Crystal record: PbSnBi2 (R3m)

PbSnBi2 was built from PbGeAs2 (R3m; itself made from InAs by substitution) by replacing Ge by Sn, then replacing As by Bi.

How was it computed?
PBE+D3(BJ): plane-wave DFT (VASP), gave the structure

Computing times, on virtual CPUs of a shared server
Method | k-points | One run
PBE+D3(BJ) (VASP) | 10×10×10 | 4.6 min on 1 CPU
r2SCAN+rVV10 (VASP) | 10×10×10 | 4.9 min on 2 CPUs
One run is the wall time to compute the 4-atom cell from scratch, at fixed geometry with those k-points, plus any analysis of its bands, orbitals and charges, which differs between methods.

A machine-learned potential finds that this structure, once disturbed, distorts and gains at least 254 meV per atom. The density of states is a broadened average over interpolated bands, and can be 20% or more from the value at the Fermi level itself. The Fermi velocity is from interpolated bands, which at times puts it 10 to 20% too low.

Where are the atoms?
Trigonal, R3m (No. 160, hexagonal axes), with a = 4.569 Å, c = 28.456 Å
Sn 3a (0, 0, 0.6152)
Bi 3a (0, 0, 0.9960), 3a (0, 0, 0.5128)
Pb 3a (0, 0, 0.1261)

What is known of its stability?
In PBE+D3(BJ) it is unstable against its elements.

What does the calculation predict?
Property | PBE+D3(BJ)
Formation energy (eV/atom) | 0.248
Volume per atom (Å³) | 42.87
Density of states at E_F (states/eV per atom) | 0.34
Mean Fermi velocity (10⁵ m/s) | 3.4

It has no band gap in PBE+D3(BJ).